Relaxed structures: WGeAs

One point defect at a time was put into WGeAs: Ge vacancy; Ge interstitial; N interstitial. The perfect cell has 36 atoms. Its lattice was held, and the atoms relaxed.

WGeAs (C2/m), relaxed in r2SCAN+D3(BJ):
{"group": "C2/m", "cell": {"a": 9.191, "b": 3.278, "c": 7.651, "beta": 120.1}, "sites": [["As", "4i", 0.1433, 0, 0.5342], ["Ge", "4i", 0.1056, 0.5, 0.8992], ["W", "4i", 0.1545, 0, 0.201]]}

A neutral Ge vacancy in WGeAs (C2/m), 36-atom cell, spin-polarized, relaxed in r2SCAN:
35
Lattice="-0.7675 4.9498 -6.6461 -0.7675 -4.9498 -6.6461 -9.227 0 0.0155" pbc="T T T"
W -10.179 0 -11.938
As -9.265 -1.633 -10.201
As -4.675 0 -10.243
As -9.265 1.633 -10.201
As -6.87 -1.631 -9.759
As -6.87 1.631 -9.759
As -2.293 0 -9.735
W -6.027 -3.23 -7.953
W -1.411 -1.649 -7.984
W -6.036 0 -7.976
W -1.411 1.649 -7.984
W -6.027 3.23 -7.953
Ge -8.62 -3.315 -7.274
Ge -3.994 -1.621 -7.326
Ge -8.63 0 -7.299
Ge -3.994 1.621 -7.326
Ge -8.62 3.315 -7.274
Ge -2.138 -3.291 -5.983
Ge -6.744 -1.678 -5.958
Ge -2.117 0 -5.971
Ge -6.744 1.678 -5.958
Ge -2.138 3.291 -5.983
W -4.711 -3.24 -5.349
W -9.341 -1.648 -5.29
W -4.729 0 -5.293
W -9.341 1.648 -5.29
W -4.711 3.24 -5.349
As -3.881 -1.654 -3.537
As -8.485 0 -3.525
As -3.881 1.654 -3.537
As -1.494 -1.645 -3.089
As -1.494 1.645 -3.089
As -6.087 0 -3.032
W -0.662 0 -1.333
Ge -3.322 0 -0.642

A neutral Ge vacancy in WGeAs (C2/m), 36-atom cell, spin-polarized, relaxed in PBEsol (doubtful):
35
Lattice="-0.7839 4.8885 -6.6141 -0.7839 -4.8885 -6.6141 -9.2255 0 -0.0075" pbc="T T T"
W -10.177 0 -11.921
As -9.288 -1.617 -10.169
As -4.694 0 -10.196
As -9.288 1.617 -10.169
As -6.887 -1.615 -9.723
As -2.309 0 -9.706
As -6.887 1.615 -9.723
W -6.049 -3.204 -7.913
W -1.432 -1.626 -7.946
W -6.05 0 -7.944
W -1.432 1.626 -7.946
W -6.049 3.204 -7.913
Ge -8.638 -3.265 -7.289
Ge -4.008 -1.601 -7.327
Ge -8.637 0 -7.309
Ge -4.008 1.601 -7.327
Ge -8.638 3.265 -7.289
Ge -2.153 -3.25 -5.922
Ge -6.763 -1.655 -5.915
Ge -2.143 0 -5.922
Ge -6.763 1.655 -5.915
Ge -2.153 3.25 -5.922
W -4.726 -3.209 -5.336
W -9.357 -1.625 -5.29
W -4.746 0 -5.278
W -9.357 1.625 -5.29
W -4.726 3.209 -5.336
As -3.896 -1.636 -3.522
As -8.501 0 -3.522
As -3.896 1.636 -3.522
As -1.506 -1.625 -3.08
As -1.506 1.625 -3.08
As -6.098 0 -3.04
W -0.67 0 -1.318
Ge -3.305 0 -0.678

A neutral Ge vacancy in WGeAs (C2/m), 36-atom cell, spin-polarized, relaxed in r2SCAN+D3(BJ):
35
Lattice="-0.7672 4.9168 -6.6184 -0.7672 -4.9168 -6.6184 -9.1908 0 0.0116" pbc="T T T"
W -10.144 0 -11.895
As -9.229 -1.621 -10.161
As -4.658 0 -10.196
As -9.229 1.621 -10.161
As -6.849 -1.622 -9.721
As -2.29 0 -9.698
As -6.849 1.622 -9.721
W -1.408 -1.637 -7.952
W -1.408 1.637 -7.952
W -6.007 -3.215 -7.919
W -6.016 0 -7.943
W -6.007 3.215 -7.919
Ge -8.584 -3.294 -7.252
Ge -3.98 -1.612 -7.302
Ge -8.595 0 -7.278
Ge -3.98 1.612 -7.302
Ge -8.584 3.294 -7.252
Ge -2.136 -3.27 -5.955
Ge -2.136 3.27 -5.955
Ge -6.723 -1.668 -5.93
Ge -2.115 0 -5.942
Ge -6.723 1.668 -5.93
W -4.697 -3.223 -5.327
W -9.307 -1.637 -5.273
W -4.713 0 -5.272
W -9.307 1.637 -5.273
W -4.697 3.223 -5.327
As -3.867 -1.643 -3.52
As -8.451 0 -3.512
As -3.867 1.643 -3.52
As -1.492 -1.635 -3.079
As -1.492 1.635 -3.079
As -6.068 0 -3.025
W -0.659 0 -1.327
Ge -3.299 0 -0.646

A neutral Ge interstitial in WGeAs (C2/m), 36-atom cell, relaxed in r2SCAN (doubtful: the result may have an error that comes from the set-up or the analysis):
37
Lattice="-0.7675 4.9498 -6.6461 -0.7675 -4.9498 -6.6461 -9.227 0 0.0155" pbc="T T T"
Ge -7.504 0 -12.516
W -10.045 0 -11.89
As -9.231 -1.648 -10.094
As -4.586 0 -10.1
As -9.231 1.648 -10.094
As -2.162 0 -9.785
As -6.868 -1.638 -9.623
As -6.868 1.638 -9.623
W -6.077 -3.351 -7.918
W -1.438 -1.654 -7.93
W -5.96 0 -7.918
W -1.438 1.654 -7.93
W -6.077 3.351 -7.918
Ge -3.372 0 -7.444
Ge -4.018 -2.174 -7.254
Ge -4.018 2.174 -7.254
Ge -8.634 -3.289 -7.225
Ge -8.609 0 -7.169
Ge -8.634 3.289 -7.225
Ge -6.693 -1.64 -5.888
Ge -6.693 1.64 -5.888
Ge -2.07 -3.306 -5.84
Ge -2.07 3.306 -5.84
Ge -2.01 0 -5.459
W -4.715 -3.358 -5.154
W -9.306 -1.669 -5.194
W -4.662 0 -5.157
W -9.306 1.669 -5.194
W -4.715 3.358 -5.154
As -3.892 -1.659 -3.446
As -8.499 0 -3.423
As -3.892 1.659 -3.446
As -1.487 -1.653 -3.003
As -6.138 0 -3.043
As -1.487 1.653 -3.003
W -0.652 0 -1.24
Ge -3.242 0 -0.578

A neutral Ge interstitial in WGeAs (C2/m), 36-atom cell, relaxed in PBEsol (doubtful: the result may have an error that comes from the set-up or the analysis):
37
Lattice="-0.7839 4.8885 -6.6141 -0.7839 -4.8885 -6.6141 -9.2255 0 -0.0075" pbc="T T T"
Ge -7.536 0 -12.436
W -10.069 0 -11.862
As -9.253 -1.629 -10.063
As -9.253 1.629 -10.063
As -4.61 0 -10.046
As -2.18 0 -9.746
As -6.889 -1.615 -9.592
As -6.889 1.615 -9.592
W -6.102 -3.314 -7.888
W -1.453 -1.635 -7.886
W -5.976 0 -7.88
W -1.453 1.635 -7.886
W -6.102 3.314 -7.888
Ge -3.395 0 -7.421
Ge -4.02 -2.177 -7.257
Ge -4.02 2.177 -7.257
Ge -8.647 -3.246 -7.24
Ge -8.616 0 -7.189
Ge -8.647 3.246 -7.24
Ge -2.093 -3.261 -5.78
Ge -6.711 -1.628 -5.846
Ge -6.711 1.628 -5.846
Ge -2.093 3.261 -5.78
Ge -2.044 0 -5.422
W -9.316 -1.647 -5.197
W -4.681 0 -5.152
W -9.316 1.647 -5.197
W -4.726 -3.317 -5.139
W -4.726 3.317 -5.139
As -3.903 -1.638 -3.435
As -8.51 0 -3.423
As -3.903 1.638 -3.435
As -6.148 0 -3.05
As -1.492 -1.633 -2.998
As -1.492 1.633 -2.998
W -0.66 0 -1.227
Ge -3.242 0 -0.61

A neutral Ge interstitial in WGeAs (C2/m), 36-atom cell, relaxed in r2SCAN+D3(BJ) (doubtful: the result may have an error that comes from the set-up or the analysis):
37
Lattice="-0.7672 4.9168 -6.6184 -0.7672 -4.9168 -6.6184 -9.1908 0 0.0116" pbc="T T T"
Ge -7.481 0 -12.46
W -10.01 0 -11.844
As -9.196 -1.637 -10.053
As -4.57 0 -10.055
As -9.196 1.637 -10.053
As -2.159 0 -9.746
As -6.848 -1.627 -9.587
As -6.848 1.627 -9.587
W -6.059 -3.329 -7.887
W -1.433 -1.644 -7.896
W -5.94 0 -7.885
W -1.433 1.644 -7.896
W -6.059 3.329 -7.887
Ge -3.363 0 -7.416
Ge -8.601 -3.266 -7.203
Ge -4.002 -2.164 -7.231
Ge -4.002 2.164 -7.231
Ge -8.601 3.266 -7.203
Ge -8.574 0 -7.149
Ge -6.671 -1.631 -5.86
Ge -6.671 1.631 -5.86
Ge -2.069 -3.283 -5.81
Ge -2.069 3.283 -5.81
Ge -2.008 0 -5.437
W -9.271 -1.658 -5.176
W -9.271 1.658 -5.176
W -4.698 -3.335 -5.133
W -4.647 0 -5.139
W -4.698 3.335 -5.133
As -3.876 -1.648 -3.431
As -8.465 0 -3.409
As -3.876 1.648 -3.431
As -1.484 -1.643 -2.994
As -6.118 0 -3.036
As -1.484 1.643 -2.994
W -0.65 0 -1.234
Ge -3.228 0 -0.582

A neutral N interstitial in WGeAs (C2/m), 36-atom cell, relaxed in r2SCAN:
37
Lattice="-0.7675 4.9498 -6.6461 -0.7675 -4.9498 -6.6461 -9.227 0 0.0155" pbc="T T T"
Ge -7.504 0 -12.613
W -10.093 0.014 -11.911
As -9.212 -1.636 -10.188
As -4.652 0 -10.175
As -9.228 1.65 -10.115
As -6.859 -1.636 -9.733
As -2.254 0.008 -9.725
As -6.858 1.662 -9.725
W -6.04 -3.293 -7.966
W -1.408 -1.636 -8.006
W -6.04 0.02 -7.966
W -1.41 1.666 -7.961
W -6.024 3.313 -7.982
Ge -8.615 -3.307 -7.285
Ge -4.09 -1.636 -7.345
Ge -8.615 0.035 -7.285
Ge -4.034 1.679 -7.332
Ge -8.628 3.313 -7.283
Ge -6.694 -1.636 -5.993
N -1.729 -1.636 -6.03
Ge -6.736 1.677 -5.967
Ge -2.223 -3.481 -5.862
Ge -2.223 0.208 -5.862
Ge -2.107 3.313 -5.95
W -4.739 -3.309 -5.301
W -4.739 0.037 -5.301
W -9.326 1.663 -5.265
W -4.717 3.313 -5.297
W -9.192 -1.636 -5.22
As -3.868 -1.636 -3.559
As -8.46 0.027 -3.469
As -3.884 1.678 -3.529
As -6.091 0.015 -3.079
As -1.486 1.669 -3.079
As -1.473 -1.636 -3.046
W -0.643 0.011 -1.314
Ge -3.267 -0.001 -0.685

A neutral N interstitial in WGeAs (C2/m), 36-atom cell, relaxed in PBEsol:
37
Lattice="-0.7839 4.8885 -6.6141 -0.7839 -4.8885 -6.6141 -9.2255 0 -0.0075" pbc="T T T"
Ge -7.539 -0.001 -12.54
W -10.118 0.013 -11.881
As -9.233 -1.616 -10.156
As -4.677 -0.001 -10.13
As -9.254 1.629 -10.084
As -6.877 -1.616 -9.703
As -2.275 0.008 -9.683
As -6.882 1.64 -9.695
W -1.423 -1.616 -7.958
W -6.043 3.272 -7.952
W -6.058 -3.251 -7.934
W -6.058 0.019 -7.934
W -1.43 1.649 -7.919
Ge -8.629 -3.265 -7.298
Ge -4.088 -1.616 -7.334
Ge -8.629 0.032 -7.298
Ge -4.043 1.657 -7.336
Ge -8.636 3.272 -7.298
Ge -6.716 -1.616 -5.951
N -1.76 -1.616 -5.993
Ge -6.755 1.658 -5.926
Ge -2.127 3.272 -5.896
Ge -2.244 -3.46 -5.809
Ge -2.244 0.228 -5.809
W -4.755 -3.271 -5.292
W -4.755 0.039 -5.292
W -9.334 1.643 -5.267
W -4.724 3.272 -5.289
W -9.215 -1.616 -5.224
As -3.881 -1.616 -3.551
As -8.47 0.027 -3.47
As -3.893 1.657 -3.516
As -6.098 0.016 -3.081
As -1.491 1.648 -3.069
As -1.482 -1.616 -3.044
W -0.646 0.007 -1.305
Ge -3.26 -0.001 -0.722

A neutral N interstitial in WGeAs (C2/m), 36-atom cell, relaxed in r2SCAN+D3(BJ):
37
Lattice="-0.7672 4.9168 -6.6184 -0.7672 -4.9168 -6.6184 -9.1908 0 0.0116" pbc="T T T"
Ge -7.482 0 -12.559
W -10.057 0.014 -11.865
As -9.178 -1.625 -10.145
As -4.635 0 -10.132
As -9.193 1.639 -10.074
As -6.838 -1.625 -9.697
As -2.25 0.008 -9.687
As -6.838 1.651 -9.689
W -1.407 -1.625 -7.971
W -6.003 3.291 -7.951
W -6.02 -3.271 -7.935
W -6.02 0.02 -7.935
W -1.408 1.656 -7.928
Ge -8.583 -3.284 -7.264
Ge -4.073 -1.625 -7.32
Ge -8.583 0.034 -7.264
Ge -4.018 1.666 -7.308
Ge -8.593 3.291 -7.261
Ge -6.672 -1.625 -5.967
N -1.735 -1.625 -5.999
Ge -6.715 1.666 -5.94
Ge -2.104 3.291 -5.919
Ge -2.218 -3.464 -5.833
Ge -2.218 0.213 -5.833
W -4.724 -3.288 -5.282
W -4.724 0.037 -5.282
W -4.699 3.291 -5.278
W -9.161 -1.625 -5.202
W -9.29 1.652 -5.246
As -3.852 -1.625 -3.545
As -8.426 0.027 -3.455
As -3.868 1.666 -3.513
As -6.07 0.015 -3.071
As -1.483 1.658 -3.069
As -1.472 -1.625 -3.037
W -0.641 0.01 -1.309
Ge -3.251 0 -0.69
